Relaxed structures: TaN

Hydrostatic pressure was applied to TaN. The atoms and the lattice relaxed at each pressure.

TaN (Fm-3m), unstable to distortion according to a learned potential, relaxed in r2SCAN (our DFT code):
{"group": "Fm-3m", "cell": {"a": 4.397}, "sites": [["N", "4b", 0, 0, 0.5], ["Ta", "4a", 0, 0, 0]]}

TaN (Fm-3m), unstable to distortion according to a learned potential, relaxed in optB88-vdW (Quantum ESPRESSO):
{"group": "Fm-3m", "cell": {"a": 4.418}, "sites": [["N", "4b", 0, 0, 0.5], ["Ta", "4a", 0, 0, 0]]}

TaN (Fm-3m), unstable to distortion according to a learned potential, relaxed in OFR2 (VASP):
{"group": "Fm-3m", "cell": {"a": 4.394}, "sites": [["N", "4b", 0, 0, 0.5], ["Ta", "4a", 0, 0, 0]]}

TaN (Fm-3m), unstable to distortion according to a learned potential, relaxed in LAK (VASP):
{"group": "Fm-3m", "cell": {"a": 4.438}, "sites": [["N", "4b", 0, 0, 0.5], ["Ta", "4a", 0, 0, 0]]}

TaN (Fm-3m), unstable to distortion according to a learned potential, relaxed in HSE06 (our DFT code):
{"group": "Fm-3m", "cell": {"a": 4.38}, "sites": [["N", "4b", 0, 0, 0.5], ["Ta", "4a", 0, 0, 0]]}

TaN (Fm-3m), at 2.5 GPa, relaxed in r2SCAN (our DFT code):
{"group": "Fm-3m", "cell": {"a": 4.386}, "sites": [["N", "4b", 0, 0, 0.5], ["Ta", "4a", 0, 0, 0]]}

TaN (Fm-3m), at 2.5 GPa, relaxed in PBEsol (VASP):
{"group": "Fm-3m", "cell": {"a": 4.37}, "sites": [["N", "4b", 0, 0, 0.5], ["Ta", "4a", 0, 0, 0]]}

TaN (Fm-3m), at 2.5 GPa, relaxed in optB88-vdW (Quantum ESPRESSO):
{"group": "Fm-3m", "cell": {"a": 4.407}, "sites": [["N", "4b", 0, 0, 0.5], ["Ta", "4a", 0, 0, 0]]}

TaN (Fm-3m), at 2.5 GPa, relaxed in OFR2 (VASP):
{"group": "Fm-3m", "cell": {"a": 4.384}, "sites": [["N", "4b", 0, 0, 0.5], ["Ta", "4a", 0, 0, 0]]}

TaN (Fm-3m), at 2.5 GPa, relaxed in LAK (VASP):
{"group": "Fm-3m", "cell": {"a": 4.427}, "sites": [["N", "4b", 0, 0, 0.5], ["Ta", "4a", 0, 0, 0]]}

TaN (Fm-3m), at 2.5 GPa, relaxed in HSE06 (our DFT code):
{"group": "Fm-3m", "cell": {"a": 4.37}, "sites": [["N", "4b", 0, 0, 0.5], ["Ta", "4a", 0, 0, 0]]}

TaN (Fm-3m), at 5 GPa, relaxed in r2SCAN (our DFT code):
{"group": "Fm-3m", "cell": {"a": 4.376}, "sites": [["N", "4b", 0, 0, 0.5], ["Ta", "4a", 0, 0, 0]]}

TaN (Fm-3m), at 5 GPa, relaxed in PBEsol (VASP):
{"group": "Fm-3m", "cell": {"a": 4.36}, "sites": [["N", "4b", 0, 0, 0.5], ["Ta", "4a", 0, 0, 0]]}

TaN (Fm-3m), at 5 GPa, relaxed in optB88-vdW (Quantum ESPRESSO):
{"group": "Fm-3m", "cell": {"a": 4.397}, "sites": [["N", "4b", 0, 0, 0.5], ["Ta", "4a", 0, 0, 0]]}

TaN (Fm-3m), at 5 GPa, relaxed in OFR2 (VASP):
{"group": "Fm-3m", "cell": {"a": 4.374}, "sites": [["N", "4b", 0, 0, 0.5], ["Ta", "4a", 0, 0, 0]]}

TaN (Fm-3m), at 5 GPa, relaxed in LAK (VASP):
{"group": "Fm-3m", "cell": {"a": 4.417}, "sites": [["N", "4b", 0, 0, 0.5], ["Ta", "4a", 0, 0, 0]]}

TaN (Fm-3m), at 5 GPa, relaxed in HSE06 (our DFT code):
{"group": "Fm-3m", "cell": {"a": 4.361}, "sites": [["N", "4b", 0, 0, 0.5], ["Ta", "4a", 0, 0, 0]]}

TaN (Fm-3m), at 7.5 GPa, relaxed in r2SCAN (our DFT code):
{"group": "Fm-3m", "cell": {"a": 4.367}, "sites": [["N", "4b", 0, 0, 0.5], ["Ta", "4a", 0, 0, 0]]}

TaN (Fm-3m), at 7.5 GPa, relaxed in PBEsol (VASP):
{"group": "Fm-3m", "cell": {"a": 4.351}, "sites": [["N", "4b", 0, 0, 0.5], ["Ta", "4a", 0, 0, 0]]}

TaN (Fm-3m), at 7.5 GPa, relaxed in optB88-vdW (Quantum ESPRESSO):
{"group": "Fm-3m", "cell": {"a": 4.387}, "sites": [["N", "4b", 0, 0, 0.5], ["Ta", "4a", 0, 0, 0]]}

TaN (Fm-3m), at 7.5 GPa, relaxed in OFR2 (VASP):
{"group": "Fm-3m", "cell": {"a": 4.364}, "sites": [["N", "4b", 0, 0, 0.5], ["Ta", "4a", 0, 0, 0]]}

TaN (Fm-3m), at 7.5 GPa, relaxed in LAK (VASP):
{"group": "Fm-3m", "cell": {"a": 4.406}, "sites": [["N", "4b", 0, 0, 0.5], ["Ta", "4a", 0, 0, 0]]}

TaN (Fm-3m), at 7.5 GPa, relaxed in HSE06 (our DFT code):
{"group": "Fm-3m", "cell": {"a": 4.352}, "sites": [["N", "4b", 0, 0, 0.5], ["Ta", "4a", 0, 0, 0]]}
